Crystal record: LaPd2Ga (P63/mmc)

LaPd2Ga was derived from ScPd2Ga (P63/mmc) by replacing Sc by La.

How was it computed?
Structure relaxed by r2SCAN in our DFT code. Relaxed separately: the hybrid HSE06 (our DFT code) and PBEsol (our DFT code).

Computing times, on virtual CPUs of a shared Intel Xeon server
Method | k-points | One run
r2SCAN (our DFT code) | 10×10×5 | 67 s on 1 CPU
PBEsol (our DFT code) | 10×10×5 | 43 s on 1 CPU
mBEEF (VASP) | 10×10×5 | not given
r2SCAN+D3(BJ)-ATM (our DFT code) | 10×10×5 | 44 s on 1 CPU
HSEsol (our DFT code) | 8×8×4 | 53 s on 8 CPUs
HSE06 (our DFT code) | 8×8×4 | 60 s on 8 CPUs
PBEsol+DMFT (w2dynamics) | 10×10×4 | not given
One run is the wall time to compute the 8-atom cell from scratch, at fixed geometry with those k-points, plus any analysis of its bands, orbitals and charges, which differs between methods. DMFT's k-points and times are for primitive cells, which can have fewer atoms, and one run covers its bands and all the iterations of its loop.

The resistivity is only the part that phonons cause in a perfect, ordered crystal, by the Boltzmann equation with harmonic phonons and no thermal expansion. In tests, half of 74 compounds measured 1.1 to 2 times r2SCAN's value, or 1.2 to 2.1 times PBEsol's, in part from their defects. A quarter measured more, carbides often several times as much, and a few about a third less than was computed. The mean over directions is the inverse of the mean conductivity, and is near a polycrystal's value. HSE06 tends to make a metal's bands too wide and its moments too large, so a GGA is often nearer to measurement. The density of states is a broadened average over interpolated bands, and can be 20% or more from the value at the Fermi level itself.

Where are the atoms?
The crystal is hexagonal (P63/mmc). Its primitive cell in POSCAR format:
LaPd2Ga
1.0
4.4382 0 0
-2.2191 3.8436 0
0 0 9.6581
La Ga Pd
2 2 4
Direct
0.3333 0.6667 0.25
0.6667 0.3333 0.75
0 0 0
0 0 0.5
0.3333 0.6667 0.5666
0.6667 0.3333 0.4334
0.6667 0.3333 0.0666
0.3333 0.6667 0.9334

What does the calculation predict?
Property | r2SCAN | HSE06 | PBEsol
Formation energy (eV/atom) | −0.874 | −1.006 | −0.828
Volume per atom (Å³) | 20.59 | 20.64 | 19.91
Resistivity from phonons at 300 K (mean over directions), in μΩ cm | 21.8 | n/a | 20.3
Bulk modulus (GPa) | n/a | n/a | 98
Density of states at E_F (states/eV per atom) | 0.50 | 0.40 | 0.50

It has no band gap in r2SCAN. It has none in HSEsol or HSE06 either. The machine-learned potential MACE-MPA-0 disagrees on the bulk modulus, giving 73 GPa. Dynamical mean-field theory (PBEsol+DMFT in w2dynamics; U = 5.1 eV and J = 0.7 eV on Pd d; no 4f states) describes the paramagnet at 600 K. Such results depend on U and J. The paramagnet is a Fermi liquid. It has a mass enhancement of 1.0 and no large unscreened d moment.

What is known of its stability?
At 0 K, r2SCAN finds no imaginary vibration in a supercell of 256 atoms.